Crystal record: Sc4AgHg2In (R-3m)

Sc4AgHg2In was modelled from Sc4AgZn2In (R-3m) by replacing Zn by Hg.

Method
VASP relaxed the cell in r2SCAN, with PBE PAW potentials (Sc_sv, Ag, In_d, Hg), a 450 eV cutoff, Gaussian smearing of 0.1 eV. A copy was also relaxed with PBEsol (VASP), the machine-learned potential PET-OMat-S and SOGGA (VASP).

Computing times, on virtual CPUs of a shared Intel Xeon server
Method | k-points | One run
r2SCAN (VASP) | 9×9×9 | not given
r2SCAN (GPAW) | 9×9×9 | 63 min on 8 CPUs
PBEsol (VASP) | 9×9×9 | not given
SOGGA (VASP) | 9×9×9 | not given
PET-OMat-S | n/a | under 1 s on 1 CPU
One run is the wall time to compute the 8-atom cell from scratch, at fixed geometry with those k-points, plus any analysis of its bands, orbitals and charges, which differs between methods.

SOGGA is a GGA for solids, which keeps the gradient expansion to second order. The density of states is a broadened average over interpolated bands, and can be 20% or more from the value at the Fermi level itself.

Structure
The crystal is trigonal (R-3m). Its primitive cell in extended XYZ format, in Å:
8
Lattice="-4.9411 0 0 2.4705 -4.2791 0 2.4705 1.4264 8.094" pbc="T T T"
Sc 0 0 2.97
Sc 0 -2.853 5.124
Sc -2.471 -1.426 0.962
Sc 2.471 -1.426 7.132
Hg 0 0 6.112
Hg 0 -2.853 1.982
Ag 0 0 0
In 2.471 -1.426 4.047

Properties
Method | Formation energy (eV/atom) | Volume per atom (Å³) | Bulk modulus (GPa) | Density of states at E_F (states/eV per atom)
r2SCAN | −0.462 | 21.39 | n/a | 0.83
PBEsol | −0.470 | 20.75 | n/a | 1.10
PET-OMat-S | −0.401 | 21.74 | 74 | n/a
SOGGA | −0.473 | 20.59 | n/a | 1.08

It has no band gap in r2SCAN, and the states at the Fermi level are mainly Sc d.

Stability
At 0 K, PET-OMat-S finds no imaginary vibration in a supercell of 64 atoms.